Computed properties of ScBi2BO6 (R3)

ScBi2BO6 was derived from ScBi2AlO6 (R3; itself made from ScBiO3 by substitution) by replacing Al by B.

The geometry is from PBE (Quantum ESPRESSO, 50 Ry cutoff) under symmetry constraints. Single-point runs followed with LAK (VASP). Values from the machine-learned potential PET-OMat-S follow a separate relaxation.

Computing times, on virtual CPUs of a shared server
Method | k-points | One run
PBE (Quantum ESPRESSO) | 7×7×7 | 2.2 min on 8 CPUs
LAK (VASP) | 7×7×7 | not given
PET-OMat-S | n/a | under 1 s on 1 CPU
One run is the wall time to compute the 10-atom cell from scratch, at fixed geometry with those k-points, plus any analysis of its bands, orbitals and charges, which differs between methods.

An atom moved by 1.2 Å as the cell relaxed, so its bonds may not be those that it was built with. The cell's proportions changed by 26% as it relaxed. Spin-orbit coupling is left out of the properties listed below, though the crystal holds Bi.

The crystal is trigonal (R3). Its primitive cell in extended XYZ format, in Å:
10
Lattice="2.7004 -1.5591 -5.702 -2.7004 -1.5591 -5.702 0 3.1181 -5.702" pbc="T T T"
O -0.299 -1.371 -13.481
O 0.963 -1.453 -10.222
O 0.777 1.56 -10.222
O 1.336 0.427 -13.481
O -1.038 0.944 -13.481
O -1.74 -0.107 -10.222
B 0 0 -13.459
Sc 0 0 -3.467
Bi 0 0 -17.027
Bi 0 0 -8.81

Property | Method and value
Band gap (eV) | PBE gives 2.99, LAK gives 3.44
Formation energy (eV/atom) | PBE gives −2.018
Volume per atom (Å³) | PBE gives 14.40, PET-OMat-S gives 14.44
Bulk modulus (GPa) | PET-OMat-S gives 68
Harmonic-mean electron mass (m_e) | PBE gives 1.139, LAK gives 1.018
Harmonic-mean hole mass (m_e) | PBE gives 1.45, LAK gives 1.42

In PBE the gap is indirect; the valence edge is mainly O p.

At 0 K, PET-OMat-S finds no imaginary vibration in a supercell of 80 atoms.